Relaxed structures: Na6CTe

In Na6CTe, every Te atom was replaced by S or Se. Each began in the structure of Na6CTe, and the atoms and the lattice relaxed within its symmetry.

Na6CSe (P-6m2), held on the lattice of Na6CTe, relaxed in PBEsol (VASP):
{"group": "P-6m2", "cell": {"a": 5.041, "c": 9.107}, "sites": [["C", "1f", "2/3", "1/3", 0.5], ["Na", "1a", 0, 0, 0], ["Na", "1b", 0, 0, 0.5], ["Na", "2h", "1/3", "2/3", 0.3462], ["Na", "2i", "2/3", "1/3", 0.2204], ["Se", "1c", "1/3", "2/3", 0]]}
